Relaxed structures: YPd5Si

One point defect at a time was put into YPd5Si: Si vacancy; Pd vacancy (11-fold site); Si-on-Pd antisite (11-fold site). The perfect cell has 28 atoms. Its lattice was held, and the atoms relaxed.

A neutral Si vacancy in YPd5Si (P4/mmm), 28-atom cell, relaxed in r2SCAN:
{"group": "I4/mmm", "cell": {"a": 8.022, "c": 14.191}, "sites": [["Pd", "4d", 0, 0.5, 0.25], ["Pd", "4e", 0, 0, 0.2521], ["Pd", "16n", 0, 0.2472, 0.4015], ["Pd", "16n", 0, 0.2498, 0.0989], ["Si", "2a", 0, 0, 0], ["Si", "4c", 0, 0.5, 0], ["Y", "8f", 0.25, 0.25, 0.25]]}

A neutral Si vacancy in YPd5Si (P4/mmm), 28-atom cell, relaxed in PBEsol:
{"group": "I4/mmm", "cell": {"a": 7.97, "c": 14.06}, "sites": [["Pd", "4d", 0, 0.5, 0.25], ["Pd", "4e", 0, 0, 0.2519], ["Pd", "16n", 0, 0.2464, 0.4014], ["Pd", "16n", 0, 0.25, 0.0995], ["Si", "2a", 0, 0, 0], ["Si", "4c", 0, 0.5, 0], ["Y", "8f", 0.25, 0.25, 0.25]]}

A neutral Pd vacancy (11-fold site) in YPd5Si (P4/mmm), 28-atom cell, relaxed in r2SCAN:
27
Lattice="0 8.0223 0 -8.0223 0 0 -4.0112 -4.0112 7.0957" pbc="T T T"
Pd -6.041 6.017 0.004
Pd -1.981 6.017 0.004
Y -8.022 0.051 0.059
Y -8.022 3.961 0.059
Pd -6.024 0.037 2.15
Pd -1.998 0.037 2.15
Pd -4.011 2.006 2.125
Pd -6.024 3.974 2.15
Pd -1.998 3.974 2.15
Pd -8.022 6.017 2.134
Pd -4.011 6.017 2.143
Si -6.017 6.017 3.546
Si -2.006 6.017 3.546
Si -5.975 2.006 3.551
Si -2.048 2.006 3.551
Pd -8.022 2.006 4.812
Pd -8.022 -2.006 4.935
Pd -4.011 -2.006 4.976
Pd -10.038 -0.001 4.959
Pd -6.007 -0.001 4.959
Pd -4.011 2.006 4.998
Pd -10.038 4.012 4.959
Pd -6.007 4.012 4.959
Pd -10.002 -2.006 7.093
Pd -6.043 -2.006 7.093
Y -8.022 0.027 7.073
Y -8.022 3.984 7.073

A neutral Pd vacancy (11-fold site) in YPd5Si (P4/mmm), 28-atom cell, relaxed in PBEsol:
27
Lattice="0 7.9695 0 -7.9695 0 0 -3.9848 -3.9848 7.0301" pbc="T T T"
Pd -6.003 5.977 0.003
Pd -1.966 5.977 0.003
Y -7.97 0.053 0.058
Y -7.97 3.932 0.058
Pd -5.983 0.033 2.121
Pd -1.986 0.033 2.121
Pd -3.985 1.992 2.098
Pd -5.983 3.952 2.121
Pd -1.986 3.952 2.121
Pd -7.97 5.977 2.106
Pd -3.985 5.977 2.115
Si -5.977 -1.992 3.514
Si -1.993 -1.992 3.514
Si -5.945 1.992 3.512
Si -2.025 1.992 3.512
Pd -7.97 1.992 4.791
Pd -7.97 -1.992 4.898
Pd -3.985 -1.992 4.936
Pd -9.971 0.001 4.92
Pd -5.968 0.001 4.92
Pd -9.971 3.984 4.92
Pd -5.968 3.984 4.92
Pd -3.985 1.992 4.957
Pd -9.933 -1.992 7.025
Pd -6.006 -1.992 7.025
Y -7.97 0.027 7.01
Y -7.97 3.957 7.01

A neutral Si-on-Pd antisite (11-fold site) in YPd5Si (P4/mmm), 28-atom cell, relaxed in r2SCAN:
28
Lattice="0 8.0223 0 -8.0223 0 0 -4.0112 -4.0112 7.0957" pbc="T T T"
Y -4.011 0.008 0.012
Pd -6.071 2.006 0.041
Pd -1.951 2.006 0.041
Y -4.011 4.003 0.012
Pd -6.106 0.058 2.136
Pd -1.917 0.058 2.136
Si -8.022 2.006 2.146
Pd -4.011 2.006 2.131
Pd -6.106 3.953 2.136
Pd -1.917 3.953 2.136
Pd -8.022 6.017 2.13
Pd -4.011 6.017 2.126
Si -10.013 6.017 3.545
Si -6.031 6.017 3.545
Si -5.938 2.006 3.611
Si -2.084 2.006 3.611
Pd -8.022 2.006 4.816
Pd -4.011 -2.006 4.944
Pd -8.022 -2.006 4.99
Pd -10.02 -0.015 4.968
Pd -6.024 -0.015 4.968
Pd -4.011 2.006 4.994
Pd -10.02 4.026 4.968
Pd -6.024 4.026 4.968
Y -4.011 0.042 7.023
Y -4.011 3.969 7.023
Pd -9.998 2.006 7.09
Pd -6.046 2.006 7.09

A neutral Si-on-Pd antisite (11-fold site) in YPd5Si (P4/mmm), 28-atom cell, relaxed in PBEsol:
28
Lattice="0 7.9695 0 -7.9695 0 0 -3.9848 -3.9848 7.0301" pbc="T T T"
Y -3.985 0.007 0.01
Pd -6.033 1.992 0.037
Pd -1.937 1.992 0.037
Y -3.985 3.978 0.01
Pd -6.064 0.059 2.109
Pd -1.906 0.059 2.109
Si -7.97 1.992 2.106
Pd -3.985 1.992 2.101
Pd -6.064 3.926 2.109
Pd -1.906 3.926 2.109
Pd -7.97 5.977 2.103
Pd -3.985 5.977 2.099
Si -9.95 5.977 3.511
Si -5.989 5.977 3.511
Si -5.892 1.992 3.583
Si -2.077 1.992 3.583
Pd -7.97 1.992 4.782
Pd -3.985 -1.992 4.908
Pd -9.952 -0.016 4.93
Pd -5.987 -0.016 4.93
Pd -9.952 4 4.93
Pd -5.987 4 4.93
Pd -7.97 -1.992 4.952
Pd -3.985 1.992 4.962
Y -3.985 0.043 6.96
Pd -9.934 1.992 7.026
Pd -6.005 1.992 7.026
Y -3.985 3.942 6.96
